Relaxed structures: RhAsI

In RhAsI, one As atom in 9 was replaced by Ge, Se or Sn. All runs used one cell of 27 atoms, in which the atoms and the lattice relaxed.

Ge substituting for As in RhAsI (P3m1), 1 in 9, relaxed in PBE+D3(BJ) (VASP):
{"group": "R3m", "cell": {"a": 11.351, "c": 15.975}, "sites": [["As", "3a", 0, 0, 0.3037], ["As", "3a", 0, 0, 0.6381], ["As", "18c", 0.0007, 0.3348, 0.9703], ["Ge", "3a", 0, 0, 0.9599], ["I", "9b", 0.2182, 0.1091, 0.1249], ["I", "9b", 0.2222, 0.4443, 0.4637], ["I", "9b", 0.2222, 0.4444, 0.1297], ["Rh", "9b", 0.1047, 0.5523, 0.5682], ["Rh", "9b", 0.1107, 0.2214, 0.2357], ["Rh", "9b", 0.1108, 0.2216, 0.5699]]}

Se substituting for As in RhAsI (P3m1), 1 in 9, relaxed in PBE+D3(BJ) (VASP):
{"group": "R3m", "cell": {"a": 11.342, "c": 15.999}, "sites": [["As", "3a", 0, 0, 0.3037], ["As", "3a", 0, 0, 0.6344], ["As", "18c", 0.0016, 0.3337, 0.6358], ["I", "9b", 0.2194, 0.4387, 0.7996], ["I", "9b", 0.2218, 0.4435, 0.1281], ["I", "9b", 0.2221, 0.4441, 0.4592], ["Rh", "9b", 0.1096, 0.2193, 0.9008], ["Rh", "9b", 0.1103, 0.5551, 0.2333], ["Rh", "9b", 0.1108, 0.5554, 0.9026], ["Se", "3a", 0, 0, 0.9768]]}

Sn substituting for As in RhAsI (P3m1), 1 in 9, relaxed in PBE+D3(BJ) (VASP) (doubtful):
{"group": "R3m", "cell": {"a": 11.382, "c": 16.104}, "sites": [["As", "3a", 0, 0, 0.3025], ["As", "3a", 0, 0, 0.6377], ["As", "18c", 0.0013, 0.3367, 0.9694], ["I", "9b", 0.218, 0.109, 0.1227], ["I", "9b", 0.2218, 0.1109, 0.7991], ["I", "9b", 0.2221, 0.1111, 0.4637], ["Rh", "9b", 0.096, 0.548, 0.5666], ["Rh", "9b", 0.1102, 0.2204, 0.2348], ["Rh", "9b", 0.1104, 0.2209, 0.5702], ["Sn", "3a", 0, 0, 0.972]]}
